Computed properties of AuGaSeTe (P4mm)

This crystal was built from InGaSeTe (P4mm; itself made from InTe by substitution) by replacing In by Na, then replacing Na by Au.

Method
r2SCAN: meta-GGA DFT (VASP), gave the structure
PBEsol: plane-wave DFT (GPAW), relaxed for itself
PET-OMat-S: machine-learned potential, relaxed for itself

Computing times, on virtual CPUs of a shared Intel Xeon server
Method | k-points | One run
r2SCAN (VASP) | 12×12×5 | not given
r2SCAN (GPAW) | 12×12×5 | 3 min on 2 CPUs
PBEsol (GPAW) | 12×12×5 | 56 s on 2 CPUs
SCAN (GPAW) | 12×12×5 | 3.4 min on 2 CPUs
PET-OMat-S | n/a | under 1 s on 1 CPU
One run is the wall time to compute the 4-atom cell from scratch, at fixed geometry with those k-points, plus any analysis of its bands, orbitals and charges, which differs between methods.

An atom moved by 1.1 Å as the cell relaxed, so its bonds may not be those that it was built with. A machine-learned potential finds that this structure, once disturbed, distorts and gains at least 242 meV per atom. The Fermi velocity is from interpolated bands, which at times puts it 10 to 20% too low. The density of states is a broadened average over interpolated bands, and can be 20% or more from the value at the Fermi level itself.

Structure
The crystal is tetragonal (P4mm). Its primitive cell in POSCAR format:
AuGaSeTe
1.0
3.666 0 0
0 3.666 0
0 0 8.0651
Ga Se Au Te
1 1 1 1
Direct
0 0 0.7118
0.5 0.5 0.6168
0 0 0.0309
0.5 0.5 0.1405

Stability
At 0 K, PBEsol finds no imaginary vibration at the zone centre, though PET-OMat-S finds almost no stiffness against one strain.

Properties
Property | r2SCAN | PBEsol | PET-OMat-S
Formation energy (eV/atom) | −0.041 | −0.043 | −0.063
Volume per atom (Å³) | 27.10 | 24.89 | 29.01
Density of states at E_F (states/eV per atom) | 0.44 | 0.41 | n/a
Highest phonon at Γ (cm⁻¹) | n/a | 186 | 147
Mean Fermi velocity (10⁵ m/s) | 7.2 | 6.5 | n/a

It has no band gap in r2SCAN. Local-orbital LDA in the program SIESTA has no result, as its relaxation didn't settle in 14 steps.